Crystal record: Mn2Co2AlIn3 (Fmmm)

This crystal was built from MnFeAl2 (P4/mmm; itself made from FeAl by substitution) by replacing Fe by Co, then replacing 75% of the Al by In in an ordered pattern.

VASP relaxed the cell in PBE, with PBE PAW potentials (Al, Mn_pv, Co, In_d), a 500 eV cutoff, Gaussian smearing of 0.1 eV.

Computing times, on virtual CPUs of a shared server
Method | k-points | One run
PBE (VASP) | 8×8×8 | 3.5 min on 12 CPUs
One run is the wall time to compute the 8-atom cell from scratch, at fixed geometry with those k-points, plus any analysis of its bands, orbitals and charges, which differs between methods.

A machine-learned potential finds that this structure, once disturbed, distorts and gains at least 14 meV per atom. The density of states is a broadened average over interpolated bands, and can be 20% or more from the value at the Fermi level itself. The formation energy's elemental references include antiferromagnetic fcc Mn. The spins were started parallel, and another order may lie lower.

data_Mn2Co2AlIn3
_symmetry_space_group_name_H-M 'Fmmm'
_symmetry_Int_Tables_number 69
_cell_length_a 6.551
_cell_length_b 8.697
_cell_length_c 8.783
_cell_angle_alpha 90
_cell_angle_beta 90
_cell_angle_gamma 90
loop_
_atom_site_label
_atom_site_fract_x
_atom_site_fract_y
_atom_site_fract_z
In1 0 0.25 0.25
In2 0 0 0
Al1 0 0 0.5
Mn1 0.25 0.25 0
Co1 0.25 0 0.25

Property | PBE
Formation energy (eV/atom) | 0.147
Spin moment per atom (μB) | 0.94
Volume per atom (Å³) | 15.64
Density of states within 0.4 eV of E_F (states/eV per atom) | 0.97

It has no band gap in PBE, and the states at the Fermi level are mainly Co d and Mn d. Local-orbital LDA in the program CP2K has no result, as it didn't converge within the allowed steps. The machine-learned potential PET-OMat-S has no result, as it relaxes the crystal to another structure.

In PBE it is unstable against its elements.